Relaxed structures: MgHg3S4

In MgHg3S4, one Mg atom in 4 was replaced by Cu, In or Au. All runs used one cell of 32 atoms, in which the atoms and the lattice relaxed.

MgHg3S4 (P-43m), relaxed in r2SCAN+SOC:
{"group": "P-43m", "cell": {"a": 5.842}, "sites": [["Hg", "3c", 0, 0.5, 0.5], ["Mg", "1a", 0, 0, 0], ["S", "4e", 0.2428, 0.2428, 0.7572]]}

Cu substituting for Mg in MgHg3S4 (P-43m), 1 in 4, relaxed in r2SCAN:
{"group": "I-43m", "cell": {"a": 11.649}, "sites": [["Cu", "2a", 0, 0, 0], ["Hg", "24g", 0.0029, 0.2467, 0.7533], ["Mg", "6b", 0, 0, 0.5], ["S", "8c", 0.1134, 0.1134, 0.8866], ["S", "24g", 0.1214, 0.3779, 0.6221]]}

Cu substituting for Mg in MgHg3S4 (P-43m), 1 in 4, relaxed in PBEsol:
{"group": "I-43m", "cell": {"a": 11.559}, "sites": [["Cu", "2a", 0, 0, 0], ["Hg", "24g", 0.0032, 0.2465, 0.7535], ["Mg", "6b", 0, 0, 0.5], ["S", "8c", 0.1131, 0.1131, 0.8869], ["S", "24g", 0.1222, 0.3771, 0.6229]]}

Cu substituting for Mg in MgHg3S4 (P-43m), 1 in 4, relaxed in r2SCAN+SOC:
{"group": "I-43m", "cell": {"a": 11.615}, "sites": [["Cu", "2a", 0, 0, 0], ["Hg", "24g", 0.0029, 0.2466, 0.7534], ["Mg", "6b", 0, 0, 0.5], ["S", "8c", 0.1137, 0.1137, 0.8863], ["S", "24g", 0.1217, 0.3776, 0.6224]]}

Cu substituting for Mg in MgHg3S4 (P-43m), 1 in 4, relaxed in HSE06:
{"group": "I-43m", "cell": {"a": 11.649}, "sites": [["Cu", "2a", 0, 0, 0], ["Hg", "24g", 0.0025, 0.2469, 0.7531], ["Mg", "6b", 0, 0, 0.5], ["S", "8c", 0.1152, 0.1152, 0.8848], ["S", "24g", 0.1216, 0.3777, 0.6223]]}

In substituting for Mg in MgHg3S4 (P-43m), 1 in 4, relaxed in r2SCAN:
{"group": "I-43m", "cell": {"a": 11.787}, "sites": [["Hg", "24g", 0.0035, 0.2524, 0.2524], ["In", "2a", 0, 0, 0], ["Mg", "6b", 0, 0, 0.5], ["S", "8c", 0.1228, 0.1228, 0.8772], ["S", "24g", 0.1206, 0.1206, 0.3791]]}

In substituting for Mg in MgHg3S4 (P-43m), 1 in 4, relaxed in PBEsol:
{"group": "I-43m", "cell": {"a": 11.697}, "sites": [["Hg", "24g", 0.003, 0.2522, 0.2522], ["In", "2a", 0, 0, 0], ["Mg", "6b", 0, 0, 0.5], ["S", "8c", 0.1236, 0.1236, 0.8764], ["S", "24g", 0.1214, 0.1214, 0.3783]]}

In substituting for Mg in MgHg3S4 (P-43m), 1 in 4, relaxed in r2SCAN+SOC:
{"group": "I-43m", "cell": {"a": 11.753}, "sites": [["Hg", "24g", 0.0034, 0.2524, 0.2524], ["In", "2a", 0, 0, 0], ["Mg", "6b", 0, 0, 0.5], ["S", "8c", 0.1232, 0.1232, 0.8768], ["S", "24g", 0.1209, 0.1209, 0.3788]]}

Au substituting for Mg in MgHg3S4 (P-43m), 1 in 4, relaxed in r2SCAN:
{"group": "I-43m", "cell": {"a": 11.714}, "sites": [["Au", "2a", 0, 0, 0], ["Hg", "24g", 0.0023, 0.2498, 0.7502], ["Mg", "6b", 0, 0, 0.5], ["S", "8c", 0.1213, 0.1213, 0.8787], ["S", "24g", 0.1207, 0.1207, 0.3776]]}

Au substituting for Mg in MgHg3S4 (P-43m), 1 in 4, relaxed in PBEsol:
{"group": "I-43m", "cell": {"a": 11.627}, "sites": [["Au", "2a", 0, 0, 0], ["Hg", "24g", 0.0028, 0.2497, 0.7503], ["Mg", "6b", 0, 0, 0.5], ["S", "8c", 0.1208, 0.1208, 0.8792], ["S", "24g", 0.1215, 0.1215, 0.3766]]}

Au substituting for Mg in MgHg3S4 (P-43m), 1 in 4, relaxed in r2SCAN+SOC:
{"group": "I-43m", "cell": {"a": 11.679}, "sites": [["Au", "2a", 0, 0, 0], ["Hg", "24g", 0.0022, 0.2497, 0.7503], ["Mg", "6b", 0, 0, 0.5], ["S", "8c", 0.1214, 0.1214, 0.8786], ["S", "24g", 0.1211, 0.1211, 0.3773]]}

Au substituting for Mg in MgHg3S4 (P-43m), 1 in 4, relaxed in HSE06:
{"group": "I-43m", "cell": {"a": 11.708}, "sites": [["Au", "2a", 0, 0, 0], ["Hg", "24g", 0.0018, 0.2497, 0.7503], ["Mg", "6b", 0, 0, 0.5], ["S", "8c", 0.122, 0.122, 0.878], ["S", "24g", 0.1212, 0.1212, 0.3775]]}
